Relaxed structures from a DFT study of interstitial Al in BN (F-43m)

They can include metastable forms and reference structures, such as a clean host or a free molecule. Learned potentials proposed many of the starting structures, and made any amorphous part.

A periodic cell (AlB64N64, charge +3), relaxed in r2SCAN:
129
Lattice="-7.2194 0 7.2194 0 7.2194 7.2194 -7.2194 7.2194 0" pbc="T T T"
B -1.809 1.81 0.017
B -0.058 0.059 0.059
B -3.561 3.562 0.06
B -5.423 5.424 0.234
B -1.81 0.015 1.812
B -3.605 1.81 1.812
B -0.014 1.811 1.812
B -5.409 3.599 1.838
B -1.809 3.606 1.812
B -7.241 5.43 1.839
B -3.598 5.411 1.838
B -5.429 7.242 1.839
N -2.711 2.712 2.711
N -4.514 4.516 2.715
N -6.324 6.325 2.716
N -8.127 8.128 2.712
B -3.563 0.058 3.564
B -5.41 1.839 3.599
B -1.81 1.811 3.607
B -7.219 3.621 3.619
B -3.614 3.615 3.615
B -0.056 3.564 3.564
B -9.001 5.429 3.599
B -5.419 5.42 3.623
B -1.837 5.412 3.598
B -7.224 7.226 3.615
B -3.619 7.22 3.619
B -5.428 9.002 3.599
N -4.515 2.717 4.513
N -6.321 4.519 4.516
N -2.716 4.516 4.513
N -8.122 6.325 4.514
N -4.517 6.322 4.516
N -9.923 8.136 4.513
N -6.324 8.123 4.514
N -8.135 9.924 4.513
B -5.422 0.232 5.419
B -7.241 1.839 5.43
B -3.598 1.838 5.411
B -9 3.598 5.43
B -5.419 3.623 5.42
B -1.837 3.599 5.411
B -10.606 5.413 5.423
B -7.216 5.42 5.42
B -3.622 5.42 5.42
B -0.231 5.423 5.418
B -9.002 7.241 5.411
B -5.419 7.217 5.42
B -1.838 7.242 5.43
B -7.24 9.003 5.411
B -3.596 9.001 5.43
B -5.412 10.607 5.423
N -6.324 2.718 6.323
N -8.122 4.515 6.323
N -4.517 4.519 6.32
N -9.899 6.33 6.33
N -6.321 6.322 6.32
N -2.716 6.325 6.323
N -8.126 8.127 6.319
N -4.514 8.123 6.323
N -11.728 8.16 6.329
N -9.932 9.933 6.319
N -6.329 9.9 6.33
N -8.158 11.729 6.329
B -5.429 1.839 7.242
B -7.224 3.615 7.226
B -3.619 3.62 7.22
B -9.001 5.41 7.242
B -5.419 5.42 7.217
B -1.837 5.43 7.242
B -10.824 7.235 7.234
B -7.22 7.221 7.22
B -3.614 7.225 7.226
B -9.029 9.03 7.222
B -5.409 9.002 7.242
B -7.234 10.825 7.234
N -8.127 2.712 8.127
N -9.922 4.514 8.135
N -6.324 4.516 8.121
N -8.126 6.322 8.124
N -4.515 6.325 8.121
N -13.544 8.137 8.135
N -9.933 8.126 8.123
N -6.321 8.127 8.124
N -2.711 8.128 8.127
N -11.737 9.934 8.124
N -8.125 9.934 8.123
N -4.513 9.923 8.135
N -9.932 11.738 8.124
N -8.136 13.546 8.135
N -11.727 6.332 8.157
N -6.331 11.728 8.157
B -5.428 3.599 9.002
B -7.241 5.412 9.002
B -3.598 5.429 9.002
B -9.029 7.223 9.029
B -5.41 7.242 9.002
B -10.836 9.03 9.029
B -7.222 9.03 9.029
B -9.029 10.837 9.029
N -8.135 4.515 9.922
N -9.932 6.322 9.93
N -6.332 6.333 9.898
N -11.737 8.127 9.931
N -8.126 8.127 9.931
N -4.514 8.136 9.922
N -13.544 9.924 9.922
N -9.932 9.934 9.931
N -6.321 9.933 9.931
N -11.727 11.728 9.898
N -8.126 11.738 9.931
N -9.923 13.545 9.922
B -5.42 5.421 10.608
B -7.235 7.236 10.823
B -9.029 9.03 10.836
B -10.823 10.824 10.824
N -8.159 6.334 11.725
N -9.932 8.127 11.735
N -6.333 8.16 11.725
N -11.725 9.9 11.725
N -8.126 9.933 11.735
N -13.603 11.678 11.673
N -9.899 11.726 11.725
N -11.678 13.604 11.673
Al -12.638 12.639 12.641
N -8.136 8.137 13.544
N -9.921 9.922 13.544
N -11.67 11.67 13.602
N -13.605 13.607 13.604

A periodic cell (AlB64N64, charge +1), relaxed in r2SCAN with forces of up to 0.16 eV/Å left:
129
Lattice="-7.2194 0 7.2194 0 7.2194 7.2194 -7.2194 7.2194 0" pbc="T T T"
B -5.282 5.434 0.233
B -0.017 1.785 1.78
B -5.402 3.597 1.815
B -1.803 3.598 1.81
B -7.22 5.414 1.809
B -5.414 7.242 1.835
B -3.57 5.421 1.851
N -2.721 2.692 2.699
N -4.506 4.512 2.711
N -6.321 6.314 2.704
N -8.136 8.104 2.692
B -0.084 3.546 3.526
B -1.832 1.785 3.595
B -7.219 3.613 3.61
B -3.615 3.601 3.605
B -9.02 5.414 3.61
B -5.417 5.415 3.611
B -1.832 5.407 3.588
B -7.227 7.208 3.604
B -3.619 7.23 3.613
B -5.429 8.997 3.583
N -4.518 2.702 4.507
N -6.319 4.511 4.509
N -2.72 4.508 4.501
N -8.124 6.314 4.507
N -4.517 6.318 4.506
N -9.942 8.105 4.505
N -6.333 8.099 4.495
N -8.171 9.898 4.485
B -5.68 10.527 5.163
B -5.424 0.08 5.406
B -3.612 1.805 5.407
B -9.013 3.597 5.428
B -5.42 3.609 5.41
B -1.836 3.587 5.392
B -7.219 5.415 5.413
B -3.622 5.414 5.407
B -0.175 5.411 5.355
B -8.996 7.243 5.416
B -5.426 7.218 5.404
B -1.837 7.237 5.41
B -7.249 8.995 5.401
B -3.63 9.035 5.407
B -10.585 5.434 5.554
N -6.321 2.702 6.311
N -8.117 4.512 6.322
N -4.52 4.51 6.308
N -6.322 6.318 6.311
N -2.72 6.319 6.307
N -11.731 8.123 6.316
N -8.134 8.12 6.31
N -4.525 8.129 6.304
N -9.937 9.923 6.308
N -6.395 9.858 6.302
N -8.148 11.726 6.295
N -9.836 6.389 6.353
B -5.423 1.806 7.218
B -7.225 3.601 7.216
B -3.62 3.608 7.21
B -5.424 5.415 7.209
B -1.827 5.413 7.214
B -7.218 7.229 7.211
B -3.623 7.225 7.207
B -0.023 7.22 7.232
B -10.801 7.254 7.249
B -9.021 9.035 7.215
B -5.426 9.033 7.2
B -1.814 9.019 7.215
B -7.208 10.82 7.201
B -10.757 3.611 7.29
B -8.979 5.422 7.261
N -8.129 2.692 8.108
N -6.327 4.508 8.108
N -8.11 6.332 8.129
N -4.521 6.319 8.108
N -13.542 8.106 8.107
N -9.918 8.147 8.131
N -6.32 8.135 8.111
N -2.716 8.113 8.112
N -11.739 9.923 8.111
N -8.121 9.944 8.116
N -4.511 9.93 8.116
N -9.936 11.732 8.111
N -6.289 11.733 8.128
N -8.127 13.523 8.111
N -9.864 4.509 8.184
N -11.698 6.387 8.209
B -5.438 3.587 8.994
B -7.243 5.407 8.998
B -3.616 5.414 9.003
B -9.019 7.235 9.031
B -5.422 7.237 8.994
B -1.815 7.213 9.016
B -10.834 9.035 9.029
B -7.219 9.038 9.017
B -3.615 9.019 9.015
B -9.028 10.835 9.021
N -8.159 4.5 9.889
N -9.919 6.332 9.938
N -6.343 6.336 9.883
N -11.736 8.122 9.915
N -8.123 8.137 9.925
N -4.521 8.114 9.919
N -13.561 9.899 9.877
N -9.932 9.945 9.928
N -6.316 9.929 9.924
N -11.751 11.726 9.899
N -8.124 11.734 9.923
N -9.937 13.523 9.92
B -5.483 5.406 10.649
B -7.235 7.236 10.815
B -3.599 7.22 10.806
B -9.033 9.037 10.831
B -5.416 9.031 10.819
B -10.847 10.821 10.842
N -13.718 11.703 11.543
N -8.163 6.335 11.707
N -9.937 8.136 11.729
N -6.326 8.13 11.722
N -11.747 9.865 11.659
N -8.123 9.929 11.731
N -11.745 13.538 11.724
N -9.916 11.734 11.757
B -7.23 9.032 12.634
Al -12.564 12.276 12.696
N -8.127 8.113 13.528
N -9.929 9.93 13.537
N -13.54 13.536 13.525
N -11.412 11.946 13.842

A periodic cell (AlB64N64, charge -1), relaxed in r2SCAN with forces of up to 0.24 eV/Å left:
129
Lattice="-7.2194 0 7.2194 0 7.2194 7.2194 -7.2194 7.2194 0" pbc="T T T"
B -1.782 1.777 0.031
B -1.804 3.605 1.837
B -7.22 5.414 1.807
B -3.599 5.406 1.825
B -9.027 7.216 1.81
N -2.71 2.699 2.715
N -4.522 4.512 2.711
N -6.316 6.319 2.706
N -8.121 8.12 2.71
B -1.82 1.803 3.606
B -7.204 3.598 3.621
B -3.616 3.612 3.61
B -8.993 5.428 3.599
B -5.418 5.414 3.615
B -7.22 7.22 3.613
B -3.6 7.199 3.62
N -4.521 2.716 4.504
N -6.311 4.518 4.507
N -2.714 4.517 4.51
N -8.123 6.322 4.512
N -4.523 6.314 4.512
N -9.947 8.134 4.49
N -6.319 8.13 4.509
N -8.129 9.932 4.505
B -7.19 1.799 5.418
B -3.625 1.811 5.405
B -5.419 3.611 5.416
B -1.817 3.616 5.41
B -7.207 5.409 5.43
B -3.618 5.419 5.417
B -9.045 7.245 5.406
B -5.415 7.226 5.423
B -1.804 7.188 5.423
B -7.243 9.016 5.408
B -8.919 3.546 5.473
B -5.493 10.745 5.5
B -10.334 5.084 5.929
N -6.3 2.699 6.327
N -8.038 4.479 6.327
N -4.522 4.521 6.31
N -6.326 6.331 6.309
N -2.709 6.308 6.326
N -9.924 6.443 6.313
N -11.748 8.13 6.299
N -8.136 8.141 6.297
N -4.515 8.119 6.33
N -9.94 9.938 6.306
N -6.351 9.914 6.331
N -8.13 11.74 6.312
B -9.189 5.221 7.074
B -5.416 1.813 7.215
B -10.766 3.594 7.246
B -7.195 3.613 7.228
B -3.627 3.622 7.215
B -12.638 5.428 7.223
B -5.433 5.431 7.208
B -1.821 5.421 7.226
B -14.432 7.219 7.223
B -10.828 7.245 7.204
B -7.258 7.218 7.22
B -3.616 7.226 7.217
B -9.04 9.034 7.212
B -5.413 9.012 7.232
B -7.244 10.838 7.23
N -8.108 2.7 8.14
N -6.338 4.529 8.104
N -11.724 6.312 8.111
N -8.134 6.349 8.113
N -4.529 6.353 8.093
N -13.529 8.119 8.126
N -9.945 8.142 8.103
N -2.703 8.11 8.134
N -6.338 8.153 8.096
N -11.75 9.946 8.113
N -8.136 9.947 8.105
N -4.516 9.912 8.124
N -6.319 11.734 8.114
N -9.949 11.753 8.11
N -8.12 13.534 8.123
N -9.938 4.469 8.216
B -5.437 3.652 9.011
B -3.646 5.449 8.999
B -7.288 5.455 8.961
B -12.625 7.22 9.025
B -9.019 7.236 9.01
B -5.448 7.277 8.972
B -14.434 9.025 9.027
B -10.831 9.043 9
B -7.257 9.033 9.032
B -3.617 9.027 9.021
B -9.047 10.842 9.002
B -5.414 10.825 9.022
N -6.438 6.417 9.834
N -9.929 9.933 9.798
N -11.873 11.887 9.824
N -8.123 4.521 9.927
N -9.931 6.319 9.923
N -11.726 8.132 9.93
N -8.145 8.144 9.911
N -4.529 8.151 9.894
N -13.533 9.939 9.927
N -6.323 9.937 9.915
N -8.122 11.731 9.924
N -9.94 13.537 9.928
B -5.588 5.631 10.615
B -7.232 3.612 10.812
B -9.031 5.423 10.823
B -3.646 7.245 10.8
B -7.287 7.287 10.799
B -12.639 9.024 10.816
B -5.431 9.039 10.818
B -9.16 9.143 11.005
B -10.319 10.302 11.165
Al -11.529 11.866 11.583
N -11.872 13.632 11.577
N -8.121 6.317 11.726
N -6.335 8.138 11.719
N -13.551 11.749 11.715
N -9.936 8.02 11.771
N -11.747 9.901 11.772
N -8.032 9.913 11.767
N -9.768 11.682 11.777
B -7.23 5.432 12.635
B -5.432 7.231 12.597
B -10.755 9.006 12.64
N -8.106 8.103 13.545
N -13.532 13.534 13.524
N -9.876 9.873 13.591
N -11.745 11.684 13.561

A periodic cell (AlB64N64, net moment 1 μB), relaxed in r2SCAN with forces of up to 0.17 eV/Å left:
129
Lattice="-7.2194 0 7.2194 0 7.2194 7.2194 -7.2194 7.2194 0" pbc="T T T"
B -5.312 5.445 0.142
B -0.02 1.776 1.774
B -5.401 3.609 1.81
B -1.821 3.604 1.797
B -7.21 5.416 1.807
N -2.724 2.698 2.697
N -4.505 4.519 2.71
N -6.314 6.318 2.706
N -8.135 8.105 2.692
B -0.135 3.515 3.514
B -5.404 1.81 3.609
B -1.828 1.792 3.604
B -7.212 3.617 3.617
B -3.614 3.608 3.606
B -9.019 5.424 3.616
B -5.412 5.419 3.614
B -1.831 5.406 3.591
B -10.792 7.241 3.638
B -7.223 7.213 3.607
B -5.434 9.001 3.591
N -4.508 2.711 4.516
N -6.314 4.518 4.516
N -2.718 4.512 4.507
N -8.115 6.325 4.517
N -4.514 6.323 4.512
N -9.899 8.149 4.519
N -6.329 8.102 4.503
N -8.184 9.889 4.489
B -5.707 10.545 5.16
B -5.338 0.11 5.437
B -7.215 1.808 5.418
B -9.019 3.614 5.428
B -5.413 3.614 5.417
B -1.831 3.592 5.402
B -7.215 5.423 5.421
B -3.618 5.417 5.413
B -0.147 5.384 5.367
B -5.423 7.223 5.413
B -1.826 7.229 5.413
B -8.973 7.268 5.437
B -10.809 9.046 5.426
B -7.233 9.012 5.409
B -3.632 9.04 5.41
B -10.573 5.544 5.556
N -6.316 2.708 6.316
N -8.114 4.519 6.325
N -4.515 4.516 6.319
N -6.317 6.325 6.322
N -2.718 6.319 6.314
N -8.112 8.138 6.33
N -4.521 8.13 6.314
N -9.925 9.938 6.328
N -6.381 9.873 6.322
N -8.147 11.724 6.31
N -9.788 6.413 6.402
N -11.71 8.173 6.366
B -7.226 3.605 7.215
B -3.614 3.615 7.227
B -5.422 5.417 7.22
B -1.823 5.413 7.224
B -7.209 7.236 7.23
B -3.622 7.225 7.22
B -0.008 7.213 7.217
B -12.631 9.038 7.233
B -9.008 9.046 7.234
B -5.421 9.038 7.214
B -1.816 9.022 7.212
B -7.2 10.827 7.216
B -10.777 3.645 7.258
B -8.973 5.438 7.269
B -10.784 7.272 7.273
N -8.135 2.693 8.103
N -6.33 4.507 8.104
N -8.105 6.336 8.138
N -4.521 6.318 8.125
N -13.54 8.102 8.101
N -6.311 8.134 8.131
N -2.715 8.117 8.115
N -11.736 9.924 8.118
N -8.115 9.948 8.135
N -4.509 9.942 8.113
N -9.935 11.737 8.128
N -6.288 11.739 8.123
N -8.119 13.526 8.108
N -9.88 4.519 8.167
N -11.703 6.383 8.19
N -9.904 8.161 8.156
B -5.437 3.578 8.992
B -7.248 5.411 9.002
B -3.627 5.415 9.032
B -12.628 7.239 9.045
B -9.009 7.239 9.045
B -5.417 7.223 9.028
B -1.814 7.212 9.021
B -10.829 9.043 9.043
B -7.209 9.038 9.033
B -3.618 9.023 9.019
B -9.024 10.843 9.036
B -10.801 5.429 9.054
N -8.182 4.495 9.88
N -9.921 6.335 9.939
N -6.365 6.324 9.885
N -11.734 8.122 9.918
N -8.114 8.139 9.943
N -4.512 8.116 9.936
N -13.575 9.88 9.872
N -9.925 9.948 9.943
N -6.308 9.935 9.933
N -11.76 11.689 9.884
N -8.114 11.74 9.931
N -9.933 13.532 9.932
B -5.683 5.19 10.555
B -10.834 7.233 10.835
B -7.213 7.223 10.83
B -9.025 9.04 10.842
B -10.853 10.834 10.849
N -13.786 11.608 11.559
N -8.151 6.323 11.717
N -9.933 8.134 11.734
N -6.297 8.126 11.735
N -11.752 9.869 11.67
N -8.115 9.933 11.739
N -9.911 11.758 11.762
N -11.526 13.707 11.908
Al -12.471 12.347 12.468
N -8.12 8.11 13.526
N -9.931 9.937 13.534
N -13.499 13.508 13.508
N -11.448 11.961 13.778

A periodic cell (AlB64N64, charge +3), relaxed in r2SCAN:
129
Lattice="-7.2194 0 7.2194 0 7.2194 7.2194 -7.2194 7.2194 0" pbc="T T T"
N -6.24 6.235 2.58
N -8.255 8.251 2.584
N -2.749 2.745 2.696
N -4.507 4.503 2.677
B -5.401 5.396 3.427
B -1.857 1.852 3.582
B -3.623 3.619 3.591
Al -7.257 7.252 3.583
N -4.529 2.707 4.499
N -6.31 4.547 4.53
N -2.711 4.525 4.499
N -4.552 6.306 4.53
N -9.95 8.138 4.503
N -8.142 9.946 4.502
N -8.258 6.237 4.599
N -6.242 8.254 4.599
B -3.624 1.801 5.413
B -5.431 3.475 5.408
B -1.805 3.62 5.413
B -7.412 5.401 5.442
B -5.442 5.438 5.395
B -3.479 5.427 5.408
B -9.094 7.229 5.439
B -5.404 7.409 5.442
B -7.233 9.09 5.439
N -6.339 2.707 6.31
N -8.162 4.504 6.332
N -4.559 4.555 6.28
N -9.967 6.334 6.325
N -6.311 6.306 6.288
N -2.711 6.335 6.31
N -11.751 8.136 6.308
N -8.14 8.136 6.312
N -4.508 8.158 6.332
N -9.949 9.945 6.309
N -6.338 9.963 6.325
N -8.14 11.747 6.308
B -5.429 1.801 7.217
B -7.249 3.619 7.218
B -9.07 5.435 7.226
B -1.805 5.425 7.217
B -10.851 7.232 7.21
B -3.624 7.245 7.218
B -9.046 9.042 7.224
B -5.439 9.066 7.226
B -7.237 10.847 7.209
B -7.294 7.29 7.266
B -10.797 10.792 7.264
B -5.434 5.43 7.361
N -8.143 2.745 8.09
N -9.948 4.532 8.11
N -6.34 4.526 8.127
N -11.734 6.333 8.091
N -8.141 6.336 8.111
N -4.53 6.336 8.127
N -13.556 8.137 8.108
N -9.946 8.14 8.114
N -6.34 8.137 8.111
N -2.749 8.139 8.09
N -11.75 9.945 8.11
N -8.144 9.942 8.114
N -4.536 9.944 8.111
N -9.949 11.745 8.11
N -6.338 11.73 8.092
N -8.142 13.552 8.108
B -7.259 1.853 8.984
B -9.048 3.636 9.012
B -5.429 3.621 9.036
B -10.835 5.434 8.99
B -7.246 5.438 9.037
B -3.625 5.425 9.036
B -12.622 7.228 8.967
B -9.045 7.247 9.017
B -5.442 7.242 9.037
B -1.857 7.255 8.984
B -10.838 9.041 9.016
B -7.251 9.041 9.017
B -3.64 9.044 9.012
B -9.045 10.834 9.016
B -5.439 10.831 8.99
B -7.232 12.618 8.967
N -8.143 4.533 9.915
N -9.949 6.335 9.918
N -6.339 6.335 9.92
N -11.748 8.135 9.92
N -8.143 8.139 9.916
N -4.537 8.139 9.915
N -13.556 9.946 9.917
N -9.946 9.942 9.916
N -6.339 9.945 9.918
N -11.751 11.747 9.919
N -8.139 11.744 9.92
N -9.95 13.552 9.917
B -7.236 3.633 10.824
B -9.024 5.437 10.814
B -5.435 5.431 10.827
B -7.239 7.234 10.822
B -3.637 7.232 10.824
B -10.797 7.288 10.769
B -9.045 9.04 10.811
B -5.441 9.019 10.814
B -12.622 9.089 10.829
B -10.851 10.847 10.825
B -7.292 10.793 10.769
B -9.093 12.618 10.829
N -8.139 6.335 11.72
N -9.949 8.136 11.719
N -6.339 8.135 11.72
N -8.141 9.945 11.72
N -11.734 9.963 11.721
N -9.967 11.73 11.721
N -13.556 11.75 11.722
N -11.754 13.552 11.722
B -7.233 5.431 12.625
B -9.025 7.242 12.619
B -5.435 7.229 12.625
B -7.246 9.02 12.62
B -10.835 9.066 12.622
B -9.069 10.831 12.622
B -12.652 10.86 12.628
B -10.864 12.648 12.628
N -8.143 8.139 13.521
N -9.948 9.944 13.523
N -11.753 11.749 13.525
N -13.556 13.552 13.524
B -7.236 7.232 14.424
B -9.048 9.044 14.42
B -10.854 10.85 14.426
B -12.652 12.648 14.416

A periodic cell (AlB64N64, charge -1), relaxed in r2SCAN with forces of up to 0.22 eV/Å left:
129
Lattice="-7.2194 0 7.2194 0 7.2194 7.2194 -7.2194 7.2194 0" pbc="T T T"
B -1.812 1.798 0.03
B -3.606 3.606 0.027
B -5.419 5.401 0.035
B -3.607 1.797 1.839
B -5.411 3.603 1.83
B -1.814 3.605 1.837
B -7.21 5.406 1.833
B -3.623 5.41 1.824
B -9.015 7.211 1.835
B -5.418 7.198 1.834
B -7.225 9.013 1.839
N -2.707 2.693 2.742
N -4.508 4.491 2.741
N -6.311 6.305 2.735
N -8.09 8.114 2.71
B -7.227 3.608 3.628
B -3.621 3.581 3.648
B -9.003 5.41 3.638
B -5.41 5.405 3.633
B -1.815 5.392 3.628
B -10.797 7.225 3.641
B -7.198 7.2 3.635
B -3.605 7.205 3.628
B -8.965 9.012 3.6
B -5.398 9.011 3.629
B -7.194 10.821 3.629
N -9.746 8.058 4.42
N -4.684 2.733 4.473
N -6.332 4.52 4.533
N -2.706 4.483 4.541
N -8.066 6.287 4.522
N -4.501 6.299 4.534
N -6.288 8.108 4.528
N -8.073 9.924 4.527
B -4.264 1.783 5.444
B -9.026 3.605 5.435
B -5.488 3.64 5.441
B -10.799 5.38 5.425
B -7.211 5.41 5.435
B -3.603 5.39 5.435
B -5.398 7.203 5.438
B -1.811 7.201 5.434
B -7.169 9.008 5.448
B -3.605 9.015 5.437
B -5.399 10.825 5.441
B -7.224 12.612 5.439
B -8.989 7.213 5.461
B -8.947 10.858 5.45
B -10.087 8.775 5.741
N -9.819 6.163 6.244
N -6.399 2.748 6.349
N -8.11 4.493 6.341
N -4.503 4.481 6.327
N -6.286 6.291 6.342
N -2.704 6.299 6.34
N -12.22 8.132 6.286
N -4.499 8.109 6.341
N -6.287 9.925 6.344
N -8.08 11.748 6.34
N -8 8.101 6.359
N -9.691 10.05 6.424
Al -10.78 7.399 7.068
B -7.25 3.62 7.248
B -9.008 5.381 7.226
B -5.398 5.392 7.245
B -3.602 7.204 7.246
B -5.399 9.015 7.249
B -10.774 10.811 7.23
B -9.011 12.622 7.246
B -5.574 1.816 7.269
B -7.171 7.203 7.251
B -8.958 9.015 7.268
B -7.192 10.824 7.258
B -7.242 14.419 7.252
N -9.927 4.501 8.147
N -6.311 4.5 8.144
N -8.108 6.307 8.142
N -4.498 6.301 8.146
N -11.718 9.895 8.112
N -6.308 11.721 8.15
N -8.136 2.703 8.154
N -11.784 6.271 8.182
N -13.587 8.113 8.178
N -6.286 8.108 8.159
N -2.706 8.111 8.15
N -8.052 9.935 8.181
N -4.503 9.918 8.15
N -9.912 11.727 8.153
N -8.126 13.523 8.151
N -9.807 8.21 8.298
B -7.216 5.405 9.044
B -7.207 9.02 9.05
B -12.617 10.815 9.035
B -9.003 7.226 9.076
B -5.402 7.204 9.055
B -10.792 9.027 9.076
B -8.998 10.822 9.053
B -10.811 12.623 9.051
N -8.116 4.499 9.948
N -6.314 6.301 9.945
N -11.722 8.112 9.949
N -13.517 9.918 9.94
N -6.335 9.921 9.93
N -11.721 11.722 9.942
N -8.113 11.728 9.949
N -9.918 13.526 9.949
N -9.926 6.302 9.951
N -8.109 8.109 9.96
N -4.513 8.119 9.958
N -9.92 9.942 9.965
B -7.254 7.201 10.829
B -9.025 9.017 10.849
B -5.498 9.01 10.802
B -10.814 10.823 10.85
B -12.622 12.629 10.849
N -8.138 6.292 11.746
N -6.407 8.097 11.695
N -8.135 9.924 11.747
N -13.519 11.726 11.748
N -9.922 11.709 11.731
N -9.926 8.11 11.752
N -11.721 9.918 11.751
N -11.732 13.547 11.765
B -5.593 7.169 12.623
B -7.264 9.021 12.646
N -8.137 8.109 13.56
N -9.926 9.918 13.559
N -11.724 11.722 13.558
N -13.593 13.487 13.556
